Relaxed structures: CoGa3

In CoGa3, every Co atom was replaced by Ni or Cu. Each began in the structure of CoGa3, and the atoms and the lattice relaxed within its symmetry.

CoGa3 (P42/mnm), relaxed in r2SCAN (our DFT code):
{"group": "P4_2/mnm", "cell": {"a": 6.181, "c": 6.399}, "sites": [["Co", "4f", 0.1559, 0.1559, 0], ["Ga", "4c", 0, 0.5, 0], ["Ga", "8j", 0.152, 0.848, 0.2423]]}

CoGa3 (P42/mnm), relaxed in LDA (GPAW):
{"group": "P4_2/mnm", "cell": {"a": 6.125, "c": 6.309}, "sites": [["Co", "4f", 0.154, 0.154, 0], ["Ga", "4c", 0, 0.5, 0], ["Ga", "8j", 0.1522, 0.8478, 0.2444]]}

CoGa3 (P42/mnm), relaxed in SOGGA (VASP):
{"group": "P4_2/mnm", "cell": {"a": 6.152, "c": 6.32}, "sites": [["Co", "4f", 0.1526, 0.1526, 0], ["Ga", "4c", 0, 0.5, 0], ["Ga", "8j", 0.1524, 0.8476, 0.2454]]}

CoGa3 (P42/mnm), relaxed in HSE06 (our DFT code):
{"group": "P4_2/mnm", "cell": {"a": 6.19, "c": 6.375}, "sites": [["Co", "4f", 0.1561, 0.1561, 0], ["Ga", "4c", 0, 0.5, 0], ["Ga", "8j", 0.1517, 0.8483, 0.2429]]}

NiGa3 (P42/mnm), relaxed in LDA (GPAW):
{"group": "P4_2/mnm", "cell": {"a": 6.118, "c": 6.509}, "sites": [["Ga", "4c", 0, 0.5, 0], ["Ga", "8j", 0.1555, 0.8445, 0.2408], ["Ni", "4f", 0.1538, 0.1538, 0]]}

NiGa3 (P42/mnm), relaxed in SOGGA (VASP):
{"group": "P4_2/mnm", "cell": {"a": 6.154, "c": 6.531}, "sites": [["Ga", "4c", 0, 0.5, 0], ["Ga", "8j", 0.1563, 0.8437, 0.2419], ["Ni", "4f", 0.1515, 0.1515, 0]]}

NiGa3 (P42/mnm), relaxed in HSE06 (our DFT code):
{"group": "P4_2/mnm", "cell": {"a": 6.211, "c": 6.606}, "sites": [["Ga", "4c", 0, 0.5, 0], ["Ga", "8j", 0.1552, 0.8448, 0.2387], ["Ni", "4f", 0.1562, 0.1562, 0]]}

CuGa3 (P42/mnm), unstable to distortion according to a learned potential, relaxed in r2SCAN (our DFT code):
{"group": "P4_2/mnm", "cell": {"a": 6.343, "c": 6.896}, "sites": [["Cu", "4f", 0.15, 0.15, 0], ["Ga", "4c", 0, 0.5, 0], ["Ga", "8j", 0.1673, 0.8327, 0.2307]]}

CuGa3 (P42/mnm), unstable to distortion according to a learned potential, relaxed in PBEsol (our DFT code):
{"group": "P4_2/mnm", "cell": {"a": 6.36, "c": 6.768}, "sites": [["Cu", "4f", 0.1451, 0.1451, 0], ["Ga", "4c", 0, 0.5, 0], ["Ga", "8j", 0.162, 0.838, 0.2424]]}

CuGa3 (P42/mnm), unstable to distortion according to a learned potential, relaxed in SOGGA (VASP):
{"group": "P4_2/mnm", "cell": {"a": 6.415, "c": 6.497}, "sites": [["Cu", "4f", 0.1412, 0.1412, 0], ["Ga", "4c", 0, 0.5, 0], ["Ga", "8j", 0.1537, 0.8463, 0.2572]]}

CuGa3 (P42/mnm), unstable to distortion according to a learned potential, relaxed in HSE06 (our DFT code):
{"group": "P4_2/mnm", "cell": {"a": 6.445, "c": 6.877}, "sites": [["Cu", "4f", 0.1466, 0.1466, 0], ["Ga", "4c", 0, 0.5, 0], ["Ga", "8j", 0.1632, 0.8368, 0.239]]}
